Relaxed structures: BN

Shear strain was applied to BN between [100] and [010]. The strain is the decrease of the right angle between them, in hundredths of a radian. Only the atoms relaxed in the strained cells.

BN (Fmm2), relaxed in vdW-DF3-opt2 (Quantum ESPRESSO):
{"group": "Fmm2", "cell": {"a": 2.515, "b": 6.525, "c": 4.348}, "sites": [["B", "4a", 0, 0, 0.0001], ["N", "4a", 0, 0, 0.6665]]}

BN (Fmm2), +1.5% shear strain between [100] and [010], relaxed in rVV10 (Quantum ESPRESSO):
{"group": "C2", "cell": {"a": 2.523, "b": 4.363, "c": 3.535, "beta": 110.05}, "sites": [["B", "2a", 0, 0.9999, 0], ["N", "2a", 0, 0.3335, 0]]}

BN (Fmm2), +1.5% shear strain between [100] and [010], relaxed in LDA (GPAW):
{"group": "C2", "cell": {"a": 2.49, "b": 4.305, "c": 3.433, "beta": 110.4}, "sites": [["B", "2a", 0, 0.9999, 0], ["N", "2a", 0, 0.3335, 0]]}

BN (Fmm2), +1.5% shear strain between [100] and [010], relaxed in vdW-DF3-opt2 (Quantum ESPRESSO):
{"group": "C2", "cell": {"a": 2.515, "b": 4.348, "c": 3.479, "beta": 110.33}, "sites": [["B", "2a", 0, 0.9999, 0], ["N", "2a", 0, 0.3335, 0]]}

BN (Fmm2), +3% shear strain between [100] and [010], relaxed in rVV10 (Quantum ESPRESSO):
{"group": "C2", "cell": {"a": 2.523, "b": 4.363, "c": 3.518, "beta": 109.29}, "sites": [["B", "2a", 0, 0.9999, 0], ["N", "2a", 0, 0.3335, 0]]}

BN (Fmm2), +3% shear strain between [100] and [010], relaxed in LDA (GPAW):
{"group": "C2", "cell": {"a": 2.49, "b": 4.305, "c": 3.416, "beta": 109.65}, "sites": [["B", "2a", 0, 0.9999, 0], ["N", "2a", 0, 0.3335, 0]]}

BN (Fmm2), +3% shear strain between [100] and [010], relaxed in vdW-DF3-opt2 (Quantum ESPRESSO):
{"group": "C2", "cell": {"a": 2.515, "b": 4.348, "c": 3.461, "beta": 109.57}, "sites": [["B", "2a", 0, 0.9999, 0], ["N", "2a", 0, 0.3335, 0]]}

BN (Fmm2), +4.5% shear strain between [100] and [010], relaxed in rVV10 (Quantum ESPRESSO):
{"group": "C2", "cell": {"a": 2.524, "b": 4.363, "c": 3.5, "beta": 108.53}, "sites": [["B", "2a", 0, 0.9999, 0], ["N", "2a", 0, 0.3335, 0]]}

BN (Fmm2), +4.5% shear strain between [100] and [010], relaxed in LDA (GPAW):
{"group": "C2", "cell": {"a": 2.491, "b": 4.305, "c": 3.399, "beta": 108.9}, "sites": [["B", "2a", 0, 0.9999, 0], ["N", "2a", 0, 0.3335, 0]]}

BN (Fmm2), +4.5% shear strain between [100] and [010], relaxed in vdW-DF3-opt2 (Quantum ESPRESSO):
{"group": "C2", "cell": {"a": 2.515, "b": 4.348, "c": 3.444, "beta": 108.82}, "sites": [["B", "2a", 0, 0.9999, 0], ["N", "2a", 0, 0.3335, 0]]}
